Crystal record: Eu3In2O5F2 (I4/mmm)

Eu3In2O5F2 was modelled from Ba3In2O5Cl2 (I4/mmm) by replacing Cl by F, then replacing Ba by Eu.

Method
Our DFT code relaxed the cell in PBEsol, with our DFT code's soft PAW datasets, plane waves to 420 eV, Gaussian smearing of 0.1 eV. That geometry also served for LDA+U (VASP; U = 6 eV on Eu f). A copy was also relaxed with the machine-learned potential SevenNet-l3i5.

Computing times, on virtual CPUs of a shared Intel Xeon (Granite Rapids) server
Method | k-points | One run
PBEsol (our DFT code) | 8×8×8 | 98 s on 4 CPUs
r2SCAN (our DFT code) | 8×8×8 | 2 min on 8 CPUs
HSE03 (our DFT code) | 5×5×5 | 4 min on 8 CPUs
SevenNet-l3i5 | n/a | under 1 s on 1 CPU
One run is the wall time to compute the 12-atom cell from scratch, at fixed geometry with those k-points, plus any analysis of its bands, orbitals and charges, which differs between methods.

A machine-learned potential finds that this structure, once disturbed, distorts and gains at least 84 meV per atom. PBEsol often misses the gap of magnetic compounds like this one. PBEsol: Without U the 4f levels lie too near the Fermi level. LDA+U: An open 4f shell can settle in one of several states. Bulk Eu3In2O5F2 was computed with parallel spins. At its relaxed geometry under PBEsol, the lower of two antiparallel starts ends within 15 meV per magnetic atom, so the true order is left open.

Structure
data_Eu3In2O5F2
_symmetry_space_group_name_H-M 'I4/mmm'
_symmetry_Int_Tables_number 139
_cell_length_a 4.147
_cell_length_b 4.147
_cell_length_c 21.419
_cell_angle_alpha 90
_cell_angle_beta 90
_cell_angle_gamma 90
loop_
_atom_site_label
_atom_site_fract_x
_atom_site_fract_y
_atom_site_fract_z
O1 0 0.5 0.1135
O2 0 0 0
F1 0 0 0.2136
In1 0 0 0.0978
Eu1 0 0 0.3236
Eu2 0 0 0.5

Stability
At 0 K, SevenNet-l3i5 finds it unstable, with imaginary vibration at the zone centre (down to 109i cm⁻¹).

Properties
Property | PBEsol | LDA+U | SevenNet-l3i5
Formation energy (eV/atom) | −2.474 | n/a | −2.444
Spin moment per atom (μB) | 1.73 | 1.75 | n/a
Volume per atom (Å³) | 15.35 | n/a | 15.92
Bulk modulus (GPa) | n/a | n/a | 106

It has no band gap in PBEsol.